Relaxed structures: CaAu2GaAl

Films of CaAu2GaAl with (100) faces were cut to different thicknesses. Each has the bulk's composition, and bare surfaces. Indices refer to the conventional cell of the ordered crystal (P4/nmm). The in-plane lattice was held at the bulk's, and all atoms relaxed.

CaAu2GaAl (P4/nmm), relaxed in PBEsol:
{"group": "P4/nmm", "origin": 2, "cell": {"a": 4.311, "c": 10.674}, "sites": [["Al", "2b", 0.25, 0.75, 0.5], ["Au", "2a", 0.25, 0.75, 0], ["Au", "2c", 0.25, 0.25, 0.3688], ["Ca", "2c", 0.25, 0.25, 0.7553], ["Ga", "2c", 0.25, 0.25, 0.1339]]}

CaAu2GaAl (P4/nmm), relaxed in r2SCAN+SOC:
{"group": "P4/nmm", "origin": 2, "cell": {"a": 4.331, "c": 10.664}, "sites": [["Al", "2b", 0.25, 0.75, 0.5], ["Au", "2a", 0.25, 0.75, 0], ["Au", "2c", 0.25, 0.25, 0.3698], ["Ca", "2c", 0.25, 0.25, 0.7551], ["Ga", "2c", 0.25, 0.25, 0.1336]]}

The (100) surface of CaAu2GaAl (P4/nmm), 4.3 Å film, relaxed in r2SCAN:
10
Lattice="4.3466 0 0 0 10.674 0 0 0 15.1556" pbc="T T F"
Au 2.173 10.665 6.135
Ga 0 1.171 6.345
Ca 0 8.612 6.501
Al 2.173 4.83 6.928
Au 0 3.557 7.141
Au 2.173 7.117 8.015
Al 0 5.844 8.227
Ca 2.173 2.062 8.654
Ga 2.173 9.503 8.811
Au 0 0.009 9.021

The (100) surface of CaAu2GaAl (P4/nmm), 4.3 Å film, relaxed in PBEsol:
10
Lattice="4.3111 0 0 0 10.674 0 0 0 15.1556" pbc="T T F"
Au 2.156 10.605 6.203
Ga 0 1.158 6.393
Ca 0 8.572 6.429
Al 2.156 4.818 6.9
Au 0 3.549 7.186
Au 2.156 7.125 7.97
Al 0 5.856 8.255
Ca 2.156 2.102 8.726
Ga 2.156 9.516 8.763
Au 0 0.069 8.952

The (100) surface of CaAu2GaAl (P4/nmm), 4.3 Å film, relaxed in r2SCAN+SOC:
10
Lattice="4.3318 0 0 0 10.6619 0 0 0 15.1556" pbc="T T F"
Au 2.166 10.657 6.142
Ga 0 1.172 6.405
Ca 0 8.592 6.456
Al 2.166 4.808 6.934
Au 0 3.557 7.18
Au 2.166 7.105 7.976
Al 0 5.854 8.221
Ca 2.166 2.07 8.699
Ga 2.166 9.49 8.751
Au 0 0.005 9.014

The (100) surface of CaAu2GaAl (P4/nmm), 6.5 Å film, relaxed in r2SCAN:
15
Lattice="4.3466 0 0 0 10.674 0 0 0 17.3113" pbc="T T F"
Ga 0 1.235 6.151
Au 2.173 10.625 6.289
Ca 0 8.338 6.635
Au 0 3.765 6.803
Al 2.173 5.149 6.867
Au 0 0.161 8.656
Ca 2.173 2.358 8.656
Al 0 5.55 8.656
Au 2.173 7 8.656
Ga 2.173 9.515 8.656
Al 2.173 5.149 10.444
Au 0 3.765 10.508
Ca 0 8.338 10.676
Au 2.173 10.625 11.022
Ga 0 1.235 11.16

The (100) surface of CaAu2GaAl (P4/nmm), 6.5 Å film, relaxed in PBEsol:
15
Lattice="4.3111 0 0 0 10.674 0 0 0 17.3113" pbc="T T F"
Ga 0 1.269 6.139
Au 2.156 10.661 6.388
Ca 0 8.345 6.668
Au 0 3.756 6.814
Al 2.156 5.128 6.854
Au 0 0.15 8.656
Ca 2.156 2.355 8.656
Al 0 5.544 8.656
Au 2.156 6.973 8.656
Ga 2.156 9.467 8.656
Au 0 3.756 10.497
Al 2.156 5.128 10.457
Ca 0 8.345 10.643
Au 2.156 10.661 10.924
Ga 0 1.269 11.172

The (100) surface of CaAu2GaAl (P4/nmm), 6.5 Å film, relaxed in r2SCAN+SOC:
15
Lattice="4.3318 0 0 0 10.6619 0 0 0 17.3113" pbc="T T F"
Ga 0 1.264 6.155
Au 2.166 10.647 6.376
Ca 0 8.317 6.642
Au 0 3.777 6.786
Al 2.166 5.138 6.841
Au 0 0.139 8.656
Ca 2.166 2.367 8.656
Al 0 5.518 8.656
Au 2.166 6.95 8.656
Ga 2.166 9.457 8.656
Au 0 3.777 10.525
Al 2.166 5.138 10.47
Ca 0 8.317 10.669
Au 2.166 10.647 10.935
Ga 0 1.264 11.156

The (100) surface of CaAu2GaAl (P4/nmm), 8.6 Å film, relaxed in r2SCAN:
20
Lattice="4.3466 0 0 0 10.674 0 0 0 19.4669" pbc="T T F"
Ga 0 1.249 6.012
Au 2.173 10.643 6.432
Al 2.173 5.103 6.738
Ca 0 8.17 6.683
Au 0 3.721 6.778
Au 0 0.138 8.502
Au 2.173 6.828 8.583
Ca 2.173 2.471 8.683
Ga 2.173 9.361 8.698
Al 0 5.357 8.766
Al 2.173 5.316 10.701
Ga 0 1.313 10.769
Ca 0 8.203 10.784
Au 0 3.846 10.884
Au 2.173 10.536 10.965
Al 0 5.571 12.729
Au 2.173 6.953 12.689
Ca 2.173 2.504 12.784
Au 0 0.031 13.034
Ga 2.173 9.425 13.455

The (100) surface of CaAu2GaAl (P4/nmm), 8.6 Å film, relaxed in PBEsol:
20
Lattice="4.3111 0 0 0 10.674 0 0 0 19.4669" pbc="T T F"
Ga 0 1.263 6.027
Au 2.156 10.656 6.476
Al 2.156 5.104 6.745
Ca 0 8.18 6.716
Au 0 3.714 6.797
Au 0 0.134 8.507
Au 2.156 6.834 8.59
Ca 2.156 2.473 8.687
Ga 2.156 9.353 8.712
Al 0 5.361 8.771
Al 2.156 5.313 10.696
Ga 0 1.321 10.754
Ca 0 8.201 10.78
Au 0 3.84 10.877
Au 2.156 10.54 10.96
Al 0 5.57 12.722
Au 2.156 6.96 12.67
Ca 2.156 2.494 12.751
Au 0 0.018 12.991
Ga 2.156 9.411 13.439

The (100) surface of CaAu2GaAl (P4/nmm), 8.6 Å film, relaxed in r2SCAN+SOC:
20
Lattice="4.3318 0 0 0 10.6619 0 0 0 19.4669" pbc="T T F"
Ga 0 1.263 6.054
Au 2.166 10.651 6.481
Al 2.166 5.101 6.727
Ca 0 8.16 6.695
Au 0 3.738 6.768
Au 0 0.118 8.524
Au 2.166 6.804 8.586
Ca 2.166 2.472 8.67
Ga 2.166 9.327 8.709
Al 0 5.349 8.76
Al 2.166 5.313 10.707
Ga 0 1.335 10.758
Ca 0 8.19 10.797
Au 0 3.858 10.881
Au 2.166 10.544 10.943
Al 0 5.561 12.74
Au 2.166 6.924 12.699
Ca 2.166 2.502 12.772
Au 0 0.011 12.986
Ga 2.166 9.399 13.413
